Relaxed structures: CdZrN2

Films of CdZrN2 with (10-10) faces were cut to different thicknesses. Each has the bulk's composition, and bare surfaces. Indices refer to the conventional cell of the ordered crystal (R-3m). The in-plane lattice was held at the bulk's, and all atoms relaxed.

CdZrN2 (R-3m), relaxed in PBEsol (GPAW):
{"group": "R-3m", "cell": {"a": 3.3, "c": 15.993}, "sites": [["Cd", "3b", 0, 0, 0.5], ["N", "6c", 0, 0, 0.2624], ["Zr", "3a", 0, 0, 0]]}

The (10-10) surface of CdZrN2 (R-3m), 3.8 Å film, relaxed in PBEsol (GPAW):
16
Lattice="15.9908 0 0 0 3.3001 0 0 0 15.8641" pbc="T T F"
Cd 7.076 1.65 6.327
Cd 2.746 1.65 6.353
N 4.924 1.65 6.503
N 1.281 0 6.872
N 10.969 0 6.881
Zr 11.912 1.65 7.596
N 7.335 0 7.781
Zr 5.08 0 7.89
Zr 0.25 1.65 7.975
N 13.986 1.65 8.083
Zr 9.409 0 8.268
N 4.05 1.65 8.992
N 10.352 1.65 8.983
N 0.406 0 9.361
Cd 2.584 0 9.511
Cd 14.245 0 9.537

The (10-10) surface of CdZrN2 (R-3m), 5.7 Å film, relaxed in PBEsol (GPAW):
24
Lattice="15.9908 0 0 0 3.3001 0 0 0 17.7735" pbc="T T F"
Zr 11.149 1.65 4.885
N 9.991 0 5.115
Cd 8.378 1.65 6.004
N 6.393 1.65 6.532
N 12.097 1.65 6.556
Zr 5.581 0 7.518
Cd 13.773 0 7.533
Zr 10.874 0 7.703
N 9.549 1.65 8.043
N 4.29 1.65 8.303
N 14.771 1.65 8.412
Cd 2.305 1.65 8.775
Cd 8.356 0 8.999
N 11.88 0 9.361
N 6.371 0 9.47
N 1.112 0 9.731
Zr 15.777 1.65 10.071
Cd 12.878 1.65 10.24
Zr 5.08 1.65 10.256
N 4.268 0 11.242
N 14.554 0 11.218
Cd 2.283 0 11.769
N 0.67 1.65 12.658
Zr 15.502 0 12.889
